Crystal record: KLaVO4 (Pbcm)

The starting structure is that of KLaTiO4 (Pbcm), with Ti replaced by V.

Method
VASP relaxed the atoms and the lattice in PBE+U, with PBE PAW potentials (O, K_sv, V_pv, La), a 520 eV cutoff, Gaussian smearing of 0.05 eV, U = 3.25 eV on V d and 2×4×4 k-points along the computed cell's own vectors. r2SCAN was run once at that geometry, with no U, from the same starting spins. The spins are collinear and spin–orbit coupling is left out, so no moment has an orbital part. An atom's moment is the part within a sphere round it, so the atoms' moments needn't add up to the cell's. In a test, such moments on V to Ni lay typically 0.2 to 0.4 μB from measured ordered moments. In a test, a search of spin orders like the one below ended with antiparallel spins for three in four known antiferromagnets, and with parallel ones for seven in eight ferromagnets.

Computing times, on virtual CPUs of a shared server
Method | k-points | Work | Runs | Total CPU time
PBE+U (VASP) | 2×4×4 | 1 cell of 28 atoms, relaxed | 6 | 7.4 h
r2SCAN (VASP) | 2×4×4 | 1 cell of 28 atoms, fixed geometry | 1 | 2.1 h
A total includes any relaxation, mostly from another method's geometry, and further runs for band edges, spin states, other properties or references, whose cells and meshes can differ.

The PBE+U formation energy is against the pure elements, each relaxed by the same method but with no U on V. It includes the fitted corrections of Wang et al. (2021) that the Materials Project uses: −0.687 eV for each O and −1.700 eV for each V. In a test on known compounds, such values lay typically 0.05 eV per atom from measured enthalpies, and over 0.18 in one case of ten. It doesn't show whether the crystal is stable against other compounds.

Structure
The crystal is orthorhombic (Pbcm). Its 28-atom cell in fractional coordinates:
a, b, c = 13.115, 5.554, 5.546 Å; α, β, γ = 90°, 90°, 90°
O 0.9269 0.0185 0.75
O 0.0731 0.9815 0.25
O 0.0731 0.5185 0.75
O 0.9269 0.4815 0.25
O 0.7708 0.25 0.5
O 0.2292 0.75 0.5
O 0.2292 0.75 0
O 0.7708 0.25 0
O 0.3845 0.4917 0.75
O 0.6155 0.5083 0.25
O 0.6155 0.9917 0.75
O 0.3845 0.0083 0.25
O 0.2222 0.25 0.5
O 0.7778 0.75 0.5
O 0.7778 0.75 0
O 0.2222 0.25 0
K 0.3997 0.9953 0.75
K 0.6003 0.0047 0.25
K 0.6003 0.4953 0.75
K 0.3997 0.5047 0.25
V 0.7477 0.9984 0.75
V 0.2523 0.0016 0.25
V 0.2523 0.4984 0.75
V 0.7477 0.5016 0.25
La 0.8927 0.4929 0.75
La 0.1073 0.5071 0.25
La 0.1073 0.9929 0.75
La 0.8927 0.0071 0.25

Spin moments in μB, in the same order of atoms:
PBE+U: 0.00 0.00 0.00 0.00 0.00 0.00 0.00 0.00 0.07 0.07 −0.07 −0.07 0.00 0.00 0.00 0.00 0.00 0.00 0.00 0.00 0.99 0.99 −0.99 −0.99 0.00 0.00 0.00 0.00
r2SCAN: −0.01 −0.01 0.01 0.01 0.00 0.00 0.00 0.00 0.08 0.08 −0.08 −0.08 0.00 0.00 0.00 0.00 0.00 0.00 0.00 0.00 0.94 0.94 −0.94 −0.94 0.00 0.00 0.00 0.00

Results
Net spin moment of the 28-atom cell: PBE+U gives 0.00 μB, r2SCAN gives 0.02 μB
Formation energy: PBE+U gives −2.955 eV/atom
Volume: PBE+U gives 14.43 Å³ per atom

In PBE+U the state given has antiparallel spins that cancel, and a gap at the computed k-points. Its spins started with sizes of 3 μB on V. The crystal was first relaxed from a start with parallel spins, and two other patterns of signs were then tried at that geometry. The lower lay 42 meV per atom of V below the first state, so it was relaxed in its turn and is the one given. The first had parallel spins, with a net moment of 4.00 μB for this cell. An order that wasn't tried may lie lower. The relaxation kept the symmetry of the atoms and their starting spins. Any distortions of under 0.02 Å were then averaged out.